Relaxed structures: NaLiNb2Se4

In NaLiNb2Se4, every Se atom was replaced by S or Te. Each began in the structure of NaLiNb2Se4, and the atoms and the lattice relaxed within its symmetry.

NaLiNb2Se4 (P-3m1), relaxed in PBEsol (VASP):
{"group": "P-3m1", "cell": {"a": 3.497, "c": 14.195}, "sites": [["Li", "1b", 0, 0, 0.5], ["Na", "1a", 0, 0, 0], ["Nb", "2c", 0, 0, 0.2637], ["Se", "2d", "1/3", "2/3", 0.1481], ["Se", "2d", "1/3", "2/3", 0.3796]]}

NaLiNb2Se4 (P-3m1), relaxed in mBEEF (VASP):
{"group": "P-3m1", "cell": {"a": 3.533, "c": 14.039}, "sites": [["Li", "1b", 0, 0, 0.5], ["Na", "1a", 0, 0, 0], ["Nb", "2c", 0, 0, 0.2629], ["Se", "2d", "1/3", "2/3", 0.1469], ["Se", "2d", "1/3", "2/3", 0.3791]]}

NaLiNb2S4 (P-3m1), relaxed in PBEsol (VASP):
{"group": "P-3m1", "cell": {"a": 3.352, "c": 13.483}, "sites": [["Li", "1b", 0, 0, 0.5], ["Na", "1a", 0, 0, 0], ["Nb", "2c", 0, 0, 0.2638], ["S", "2d", "1/3", "2/3", 0.1488], ["S", "2d", "1/3", "2/3", 0.3792]]}

NaLiNb2S4 (P-3m1), relaxed in mBEEF (VASP):
{"group": "P-3m1", "cell": {"a": 3.384, "c": 13.416}, "sites": [["Li", "1b", 0, 0, 0.5], ["Na", "1a", 0, 0, 0], ["Nb", "2c", 0, 0, 0.2631], ["S", "2d", "1/3", "2/3", 0.1477], ["S", "2d", "1/3", "2/3", 0.3786]]}

NaLiNb2Te4 (P-3m1), relaxed in r2SCAN (GPAW):
{"group": "P-3m1", "cell": {"a": 3.802, "c": 15.424}, "sites": [["Li", "1b", 0, 0, 0.5], ["Na", "1a", 0, 0, 0], ["Nb", "2c", 0, 0, 0.2616], ["Te", "2d", "1/3", "2/3", 0.1475], ["Te", "2d", "1/3", "2/3", 0.3759]]}

NaLiNb2Te4 (P-3m1), relaxed in mBEEF (VASP):
{"group": "P-3m1", "cell": {"a": 3.764, "c": 15.316}, "sites": [["Li", "1b", 0, 0, 0.5], ["Na", "1a", 0, 0, 0], ["Nb", "2c", 0, 0, 0.2627], ["Te", "2d", "1/3", "2/3", 0.1489], ["Te", "2d", "1/3", "2/3", 0.3766]]}

NaLiNb2Te4 (P-3m1), held on the lattice of NaLiNb2Se4, relaxed in PBEsol (VASP):
{"group": "P-3m1", "cell": {"a": 3.497, "c": 14.195}, "sites": [["Li", "1b", 0, 0, 0.5], ["Na", "1a", 0, 0, 0], ["Nb", "2c", 0, 0, 0.2638], ["Te", "2d", "1/3", "2/3", 0.1391], ["Te", "2d", "1/3", "2/3", 0.3886]]}

NaLiNb2Te4 (P-3m1), held on the lattice of NaLiNb2Se4, relaxed in r2SCAN (GPAW):
{"group": "P-3m1", "cell": {"a": 3.543, "c": 14.214}, "sites": [["Li", "1b", 0, 0, 0.5], ["Na", "1a", 0, 0, 0], ["Nb", "2c", 0, 0, 0.2626], ["Te", "2d", "1/3", "2/3", 0.1385], ["Te", "2d", "1/3", "2/3", 0.3868]]}

NaLiNb2Te4 (P-3m1), held on the lattice of NaLiNb2Se4, relaxed in mBEEF (VASP):
{"group": "P-3m1", "cell": {"a": 3.534, "c": 14.037}, "sites": [["Li", "1b", 0, 0, 0.5], ["Na", "1a", 0, 0, 0], ["Nb", "2c", 0, 0, 0.2641], ["Te", "2d", "1/3", "2/3", 0.1403], ["Te", "2d", "1/3", "2/3", 0.3879]]}
